Relaxed structures: Mg4HfTiO8

One point defect at a time was put into Mg4HfTiO8: O vacancy (next to 1 Hf and 3 Mg); Ti-on-Mg antisite (4-fold site); H interstitial. The perfect cell has 28 atoms. Its lattice was held, and the atoms relaxed.

Mg4HfTiO8 (C2/m), relaxed in PBEsol:
{"group": "C2/m", "cell": {"a": 10.498, "b": 5.99, "c": 6.108, "beta": 125.22}, "sites": [["Hf", "2b", 0, 0.5, 0], ["Mg", "4f", 0.25, 0.25, 0.5], ["Mg", "4i", 0.1354, 0, 0.8804], ["O", "4i", 0.2258, 0.5, 0.7152], ["O", "4i", 0.2375, 0.5, 0.2591], ["O", "8j", 0.0028, 0.2723, 0.2616], ["Ti", "2d", 0, 0.5, 0.5]]}

A neutral O vacancy (next to 1 Hf and 3 Mg) in Mg4HfTiO8 (C2/m), 28-atom cell, relaxed in r2SCAN:
27
Lattice="0 -5.9907 0 -5.2778 2.9953 0.0324 -3.4626 0 -9.9045" pbc="T T T"
Mg -6.115 -1.5 -9.868
Mg -6.115 1.5 -9.868
O -4.39 -4.359 -8.636
O -6.772 -2.995 -8.579
O -4.39 -1.632 -8.636
Mg -3.403 0 -7.971
Ti -5.212 -2.995 -7.389
Mg -7.053 0 -6.986
O -3.678 -2.995 -6.233
O -6.07 -1.626 -6.198
O -6.07 1.626 -6.198
O -3.478 0 -6.013
Hf -7.008 -2.995 -4.938
Mg -4.374 -1.494 -4.93
Mg -4.374 1.494 -4.93
O -5.271 -2.995 -3.846
O -2.671 -4.629 -3.669
O -2.671 -1.361 -3.669
O -5.054 0 -3.617
Mg -1.69 -2.995 -3.041
Ti -3.484 0 -2.463
Mg -5.316 -2.995 -1.891
O -1.96 0 -1.263
O -4.339 -1.36 -1.208
O -4.339 1.36 -1.208
O -1.759 -2.995 -1.076
Hf -0.041 -2.995 -0.027

A neutral O vacancy (next to 1 Hf and 3 Mg) in Mg4HfTiO8 (C2/m), 28-atom cell, relaxed in PBEsol:
27
Lattice="0 -5.9902 0 -5.2802 2.9951 0.0245 -3.4791 0 -9.9049" pbc="T T T"
Mg -6.139 -1.496 -9.864
Mg -6.139 1.496 -9.864
O -4.401 -4.355 -8.637
O -6.782 -2.995 -8.579
O -4.401 -1.635 -8.637
Mg -3.412 0 -7.971
Ti -5.222 -2.995 -7.389
Mg -7.068 0 -7.007
O -3.689 -2.995 -6.241
O -6.082 -1.628 -6.208
O -6.082 1.628 -6.208
O -3.485 0 -6.012
Hf -7.017 -2.995 -4.949
Mg -4.382 -1.493 -4.934
Mg -4.382 1.493 -4.934
O -5.282 -2.995 -3.853
O -2.675 -4.632 -3.67
O -2.675 -1.359 -3.67
O -5.057 0 -3.617
Mg -1.691 -2.995 -3.048
Ti -3.486 0 -2.467
Mg -5.326 -2.995 -1.897
O -1.968 0 -1.266
O -4.344 -1.357 -1.213
O -4.344 1.357 -1.213
O -1.764 -2.995 -1.078
Hf -0.057 -2.995 -0.037

A neutral Ti-on-Mg antisite (4-fold site) in Mg4HfTiO8 (C2/m), 28-atom cell, spin-polarized, relaxed in r2SCAN:
28
Lattice="0 -5.9907 0 -5.2778 2.9953 0.0324 -3.4626 0 -9.9045" pbc="T T T"
O -4.409 -4.387 -8.671
O -4.409 -1.604 -8.671
O -6.824 -2.995 -8.589
O -7.006 0 -8.64
Mg -3.468 0 -8.015
Ti -5.299 -2.995 -7.504
Ti -7.054 0 -6.805
O -3.545 -2.995 -6.246
O -6.12 -1.493 -6.183
O -6.12 1.493 -6.183
O -3.457 0 -6.048
Mg -4.353 -1.476 -4.905
Hf -1.764 0 -4.886
Mg -4.353 1.476 -4.905
O -5.246 -2.995 -3.897
O -2.633 -4.563 -3.751
O -2.633 -1.428 -3.751
O -5.05 0 -3.647
Mg -1.668 -2.995 -3.057
Ti -3.49 0 -2.445
Mg -5.3 -2.995 -1.878
O -1.936 0 -1.243
O -1.746 -2.995 -1.093
O -4.346 -1.416 -1.138
O -4.346 1.416 -1.138
Hf -0.047 -2.995 -0.062
Mg -2.635 -4.488 -0.017
Mg -2.635 -1.503 -0.017

A neutral Ti-on-Mg antisite (4-fold site) in Mg4HfTiO8 (C2/m), 28-atom cell, spin-polarized, relaxed in PBEsol (doubtful):
28
Lattice="0 -5.9902 0 -5.2802 2.9951 0.0245 -3.4791 0 -9.9049" pbc="T T T"
O -4.429 -4.385 -8.67
O -4.429 -1.605 -8.67
O -7.033 0 -8.689
O -6.837 -2.995 -8.595
Mg -3.475 0 -8.005
Ti -5.307 -2.995 -7.474
Ti -7.067 0 -6.823
O -3.59 -2.995 -6.255
O -6.106 -1.511 -6.182
O -6.106 1.511 -6.182
O -3.462 0 -6.041
Mg -4.357 -1.482 -4.921
Hf -1.751 0 -4.923
Mg -4.357 1.482 -4.921
O -5.255 -2.995 -3.898
O -2.65 -4.595 -3.711
O -2.65 -1.396 -3.711
O -5.046 0 -3.634
Mg -1.677 -2.995 -3.042
Ti -3.496 0 -2.454
Mg -5.312 -2.995 -1.902
O -1.953 0 -1.266
O -4.344 -1.386 -1.195
O -4.344 1.386 -1.195
O -1.751 -2.995 -1.083
Mg -2.647 -4.488 -0.006
Hf -0.052 -2.995 -0.034
Mg -2.647 -1.502 -0.006

A neutral H interstitial in Mg4HfTiO8 (C2/m), 28-atom cell, spin-polarized, relaxed in r2SCAN:
29
Lattice="0 -5.9907 0 -5.2778 2.9953 0.0324 -3.4626 0 -9.9045" pbc="T T T"
Hf -3.501 -3.065 -9.889
Mg -6.133 -1.539 -9.865
Mg -6.231 1.516 -9.74
O -7.031 -0.048 -8.803
O -4.464 -4.414 -8.661
O -4.427 -1.633 -8.715
O -6.856 -2.984 -8.585
Mg -3.485 -0.022 -7.985
Ti -5.279 -2.995 -7.401
Mg -7.077 -0.012 -6.841
O -3.71 -2.999 -6.27
O -6.112 -1.609 -6.168
O -6.123 1.605 -6.176
O -3.51 -0.007 -6.032
Mg -4.398 -1.521 -5.001
Hf -1.769 0 -4.953
Mg -4.402 1.502 -5.003
O -5.279 -3.01 -3.878
O -2.729 -4.615 -3.694
O -2.732 -1.393 -3.716
O -5.154 -0.008 -3.679
Mg -1.784 -2.983 -3.086
Ti -3.691 -0.037 -2.568
Mg -5.115 -3.074 -1.959
H -1.721 -4.966 -1.533
O -1.803 0.07 -1.333
O -4.303 -1.421 -1.233
O -4.333 1.312 -1.199
O -1.782 -3.102 -1.115

A neutral H interstitial in Mg4HfTiO8 (C2/m), 28-atom cell, spin-polarized, relaxed in PBEsol:
29
Lattice="0 -5.9902 0 -5.2802 2.9951 0.0245 -3.4791 0 -9.9049" pbc="T T T"
Hf -3.518 -3.075 -9.887
Mg -6.144 -1.539 -9.875
Mg -6.254 1.509 -9.737
O -7.054 -0.058 -8.811
O -4.482 -4.42 -8.657
O -4.44 -1.636 -8.723
O -6.867 -2.982 -8.584
Mg -3.497 -0.027 -7.985
Ti -5.293 -2.997 -7.405
Mg -7.094 -0.015 -6.849
O -3.726 -2.998 -6.279
O -6.123 -1.607 -6.175
O -6.138 1.603 -6.185
O -3.517 -0.008 -6.031
Mg -4.408 -1.521 -5.004
Hf -1.775 0.002 -4.957
Mg -4.413 1.501 -5.009
O -5.291 -3.009 -3.889
O -2.742 -4.615 -3.691
O -2.74 -1.386 -3.707
O -5.155 -0.007 -3.677
Mg -1.787 -2.983 -3.092
Ti -3.691 -0.032 -2.572
Mg -5.124 -3.073 -1.967
H -1.728 -4.923 -1.524
O -1.811 0.087 -1.342
O -4.293 -1.419 -1.248
O -4.339 1.305 -1.21
O -1.78 -3.127 -1.121
